Relaxed structures: Ta5Nb3

In Ta5Nb3, every Nb atom was replaced by Ti, V or Hf. Each began in the structure of Ta5Nb3, and the atoms and the lattice relaxed within its symmetry.

Ta5Hf3 (P4/mmm), unstable to distortion according to a learned potential, relaxed in PBEsol (Quantum ESPRESSO):
{"group": "P4/mmm", "cell": {"a": 3.348, "c": 13.61}, "sites": [["Hf", "1b", 0, 0, 0.5], ["Hf", "2h", 0.5, 0.5, 0.1286], ["Ta", "1a", 0, 0, 0], ["Ta", "2g", 0, 0, 0.2619], ["Ta", "2h", 0.5, 0.5, 0.3661]]}

Ta5Hf3 (P4/mmm), held on the lattice of Ta5Nb3, relaxed in r2SCAN (VASP):
{"group": "P4/mmm", "cell": {"a": 3.305, "c": 13.234}, "sites": [["Hf", "1b", 0, 0, 0.5], ["Hf", "2h", 0.5, 0.5, 0.1281], ["Ta", "1a", 0, 0, 0], ["Ta", "2g", 0, 0, 0.2599], ["Ta", "2h", 0.5, 0.5, 0.3671]]}

Ta5Hf3 (P4/mmm), held on the lattice of Ta5Nb3, relaxed in PBEsol (Quantum ESPRESSO):
{"group": "P4/mmm", "cell": {"a": 3.281, "c": 13.104}, "sites": [["Hf", "1b", 0, 0, 0.5], ["Hf", "2h", 0.5, 0.5, 0.1271], ["Ta", "1a", 0, 0, 0], ["Ta", "2g", 0, 0, 0.2588], ["Ta", "2h", 0.5, 0.5, 0.3678]]}
